Relaxed structures: Na12P4SbSe15

A second Sb atom was put on Se sites at different distances from the first, in Sb-doped Na3PSe4. All runs used one cell of 32 atoms, in which the atoms and the lattice relaxed.

Na12P4SbSe15 (R3m), spin-polarized, relaxed in r2SCAN:
{"group": "R3m", "cell": {"a": 10.244, "c": 26.207}, "sites": [["Na", "9b", 0.1704, 0.3409, 0.8321], ["Na", "9b", 0.1715, 0.3429, 0.5805], ["Na", "9b", 0.1751, 0.3503, 0.3293], ["Na", "9b", 0.1818, 0.3636, 0.0759], ["P", "3a", 0, 0, 0.254], ["P", "3a", 0, 0, 0.5035], ["P", "3a", 0, 0, 0.7519], ["P", "3a", 0, 0, 0.9989], ["Sb", "3a", 0, 0, 0.0943], ["Se", "3a", 0, 0, 0.3399], ["Se", "3a", 0, 0, 0.589], ["Se", "3a", 0, 0, 0.8371], ["Se", "9b", 0.0957, 0.5479, 0.3904], ["Se", "9b", 0.0972, 0.5486, 0.636], ["Se", "9b", 0.0982, 0.5491, 0.1413], ["Se", "9b", 0.0989, 0.5494, 0.8916]]}

Na12P4SbSe15 (R3m), spin-polarized, relaxed in PBEsol:
{"group": "R3m", "cell": {"a": 10.161, "c": 25.776}, "sites": [["Na", "9b", 0.1686, 0.3372, 0.8332], ["Na", "9b", 0.1697, 0.3394, 0.5815], ["Na", "9b", 0.1732, 0.3463, 0.3302], ["Na", "9b", 0.1796, 0.3592, 0.0768], ["P", "3a", 0, 0, 0.253], ["P", "3a", 0, 0, 0.5029], ["P", "3a", 0, 0, 0.7512], ["P", "3a", 0, 0, 0.9985], ["Sb", "3a", 0, 0, 0.0954], ["Se", "3a", 0, 0, 0.3403], ["Se", "3a", 0, 0, 0.59], ["Se", "3a", 0, 0, 0.8379], ["Se", "9b", 0.0918, 0.5459, 0.3899], ["Se", "9b", 0.0945, 0.5472, 0.635], ["Se", "9b", 0.0954, 0.5477, 0.1404], ["Se", "9b", 0.0963, 0.5481, 0.89]]}

Na6P2SbSe7 (Cm), close pair, relaxed in r2SCAN:
{"group": "Cm", "cell": {"a": 17.513, "b": 10.423, "c": 10.746, "beta": 124.95}, "sites": [["Na", "2a", 0.0072, 0.5, 0.9551], ["Na", "2a", 0.0079, 0, 0.5059], ["Na", "2a", 0.2486, 0.5, 0.7632], ["Na", "2a", 0.2542, 0, 0.3004], ["Na", "4b", 0.0008, 0.2283, 0.7241], ["Na", "4b", 0.2404, 0.2688, 0.5143], ["Na", "4b", 0.2477, 0.2204, 0.0252], ["Na", "4b", 0.4886, 0.2099, 0.2043], ["P", "2a", 0.0007, 0.5, 0.5006], ["P", "2a", 0.2506, 0, 0.7583], ["P", "2a", 0.2632, 0.5, 0.2671], ["P", "2a", 0.4919, 0.5, 0.9854], ["Sb", "2a", 0.0495, 0, 0.2616], ["Sb", "2a", 0.3447, 0.5, 0.1263], ["Se", "2a", 0.0802, 0.5, 0.754], ["Se", "2a", 0.1003, 0.5, 0.4343], ["Se", "2a", 0.1109, 0, 0.9643], ["Se", "2a", 0.3263, 0, 0.649], ["Se", "2a", 0.35, 0.5, 0.5205], ["Se", "2a", 0.3518, 0, 0.0115], ["Se", "4b", 0.1638, 0.1752, 0.6893], ["Se", "4b", 0.1691, 0.3284, 0.1829], ["Se", "4b", 0.4082, 0.3231, 0.876], ["Se", "4b", 0.4124, 0.1737, 0.4053]]}

Na6P2SbSe7 (Cm), close pair, relaxed in PBEsol:
{"group": "Cm", "cell": {"a": 17.359, "b": 10.285, "c": 10.615, "beta": 124.83}, "sites": [["Na", "2a", 0.0057, 0, 0.5107], ["Na", "2a", 0.0074, 0.5, 0.9613], ["Na", "2a", 0.2493, 0.5, 0.7573], ["Na", "2a", 0.2545, 0, 0.2896], ["Na", "4b", 0.2394, 0.2631, 0.5079], ["Na", "4b", 0.246, 0.2269, 0.0162], ["Na", "4b", 0.4877, 0.2123, 0.2076], ["Na", "4b", 0.4996, 0.2682, 0.7282], ["P", "2a", 0.0019, 0.5, 0.5025], ["P", "2a", 0.2504, 0, 0.7565], ["P", "2a", 0.2641, 0.5, 0.2692], ["P", "2a", 0.4929, 0.5, 0.989], ["Sb", "2a", 0.0568, 0, 0.271], ["Sb", "2a", 0.3503, 0.5, 0.1326], ["Se", "2a", 0.0844, 0.5, 0.7603], ["Se", "2a", 0.1002, 0.5, 0.4304], ["Se", "2a", 0.1085, 0, 0.9558], ["Se", "2a", 0.3295, 0, 0.6496], ["Se", "2a", 0.3477, 0.5, 0.5261], ["Se", "2a", 0.3496, 0, 0.0132], ["Se", "4b", 0.1622, 0.1777, 0.6835], ["Se", "4b", 0.169, 0.3255, 0.1812], ["Se", "4b", 0.4071, 0.3206, 0.8806], ["Se", "4b", 0.4125, 0.1768, 0.4073]]}

Na6P2SbSe7 (Cm), middle pair, spin-polarized, relaxed in r2SCAN:
{"group": "Cm", "cell": {"a": 18.72, "b": 9.851, "c": 10.763, "beta": 125.09}, "sites": [["Na", "2a", 0.0088, 0.5, 0.0227], ["Na", "2a", 0.0088, 0, 0.4949], ["Na", "2a", 0.2606, 0.5, 0.7739], ["Na", "2a", 0.2606, 0, 0.2473], ["Na", "4b", 0.2125, 0.25, 0.9625], ["Na", "4b", 0.2575, 0.2501, 0.5076], ["Na", "4b", 0.4496, 0.2501, 0.1995], ["Na", "4b", 0.4865, 0.25, 0.7365], ["P", "2a", 0.0082, 0, 0.0005], ["P", "2a", 0.0083, 0.5, 0.516], ["P", "2a", 0.2582, 0, 0.7601], ["P", "2a", 0.2583, 0.5, 0.2564], ["Sb", "2a", 0.0977, 0.5, 0.4094], ["Sb", "2a", 0.0978, 0, 0.2858], ["Se", "2a", 0.0877, 0, 0.9031], ["Se", "2a", 0.0878, 0.5, 0.7724], ["Se", "2a", 0.3311, 0.5, 0.1488], ["Se", "2a", 0.3312, 0, 0.0135], ["Se", "2a", 0.3505, 0, 0.6927], ["Se", "2a", 0.3506, 0.5, 0.5084], ["Se", "4b", 0.1735, 0.1827, 0.664], ["Se", "4b", 0.1735, 0.3173, 0.1832], ["Se", "4b", 0.4219, 0.3183, 0.9128], ["Se", "4b", 0.422, 0.1817, 0.431]]}

Na6P2SbSe7 (Cm), middle pair, spin-polarized, relaxed in PBEsol:
{"group": "Cm", "cell": {"a": 18.354, "b": 9.821, "c": 10.598, "beta": 125.26}, "sites": [["Na", "2a", 0.0059, 0.5, 0.0166], ["Na", "2a", 0.0059, 0, 0.4949], ["Na", "2a", 0.2589, 0.5, 0.773], ["Na", "2a", 0.259, 0, 0.2451], ["Na", "4b", 0.2194, 0.25, 0.9695], ["Na", "4b", 0.259, 0.2501, 0.5092], ["Na", "4b", 0.4584, 0.25, 0.2083], ["Na", "4b", 0.491, 0.2501, 0.7409], ["P", "2a", 0.0066, 0, 0.9988], ["P", "2a", 0.0066, 0.5, 0.5143], ["P", "2a", 0.2556, 0, 0.756], ["P", "2a", 0.2557, 0.5, 0.2554], ["Sb", "2a", 0.099, 0, 0.2884], ["Sb", "2a", 0.099, 0.5, 0.4094], ["Se", "2a", 0.0896, 0.5, 0.7761], ["Se", "2a", 0.0896, 0, 0.9031], ["Se", "2a", 0.3339, 0.5, 0.1524], ["Se", "2a", 0.3339, 0, 0.0154], ["Se", "2a", 0.3495, 0, 0.6866], ["Se", "2a", 0.3497, 0.5, 0.5125], ["Se", "4b", 0.1686, 0.1847, 0.6566], ["Se", "4b", 0.1687, 0.3153, 0.181], ["Se", "4b", 0.4178, 0.3172, 0.9074], ["Se", "4b", 0.4179, 0.1828, 0.4282]]}

Na6P2SbSe7 (R3m), far pair, spin-polarized, relaxed in r2SCAN:
{"group": "R3m", "cell": {"a": 10.375, "c": 26.054}, "sites": [["Na", "9b", 0.0002, 0.5001, 0.2495], ["Na", "9b", 0.1716, 0.3432, 0.3322], ["Na", "9b", 0.1789, 0.3579, 0.0761], ["Na", "9b", 0.1816, 0.3632, 0.8292], ["P", "3a", 0, 0, 0.2559], ["P", "3a", 0, 0, 0.502], ["P", "3a", 0, 0, 0.7481], ["P", "3a", 0, 0, 0.9984], ["Sb", "3a", 0, 0, 0.0929], ["Sb", "3a", 0, 0, 0.8453], ["Se", "3a", 0, 0, 0.3421], ["Se", "3a", 0, 0, 0.5877], ["Se", "9b", 0.0975, 0.5488, 0.3875], ["Se", "9b", 0.0993, 0.5497, 0.1402], ["Se", "9b", 0.1009, 0.5504, 0.8938], ["Se", "9b", 0.1012, 0.5506, 0.634]]}

Na6P2SbSe7 (R3m), far pair, spin-polarized, relaxed in PBEsol (doubtful):
{"group": "R3m", "cell": {"a": 10.203, "c": 25.872}, "sites": [["Na", "9b", 0.1672, 0.3343, 0.5828], ["Na", "9b", 0.1724, 0.3448, 0.3314], ["Na", "9b", 0.1777, 0.3554, 0.8301], ["Na", "9b", 0.1795, 0.359, 0.0766], ["P", "3a", 0, 0, 0.2546], ["P", "3a", 0, 0, 0.502], ["P", "3a", 0, 0, 0.7492], ["P", "3a", 0, 0, 0.9981], ["Sb", "3a", 0, 0, 0.0933], ["Sb", "3a", 0, 0, 0.8467], ["Se", "3a", 0, 0, 0.3417], ["Se", "3a", 0, 0, 0.5889], ["Se", "9b", 0.0922, 0.5461, 0.3874], ["Se", "9b", 0.093, 0.5465, 0.1409], ["Se", "9b", 0.0967, 0.5483, 0.634], ["Se", "9b", 0.0969, 0.5484, 0.8921]]}

Na3PSe4 (R3m), relaxed in r2SCAN:
{"group": "R3m", "cell": {"a": 10.336, "c": 6.334}, "sites": [["Na", "9b", 0.0002, 0.5001, 0.0003], ["P", "3a", 0, 0, 0.9998], ["Se", "3a", 0, 0, 0.6486], ["Se", "9b", 0.2162, 0.4324, 0.7836]]}

Na3PSe4 (R3m), relaxed in PBEsol:
{"group": "R3m", "cell": {"a": 10.235, "c": 6.273}, "sites": [["Na", "9b", 0.1668, 0.3336, 0.333], ["P", "3a", 0, 0, 0.0002], ["Se", "3a", 0, 0, 0.3556], ["Se", "9b", 0.0962, 0.5481, 0.5483]]}
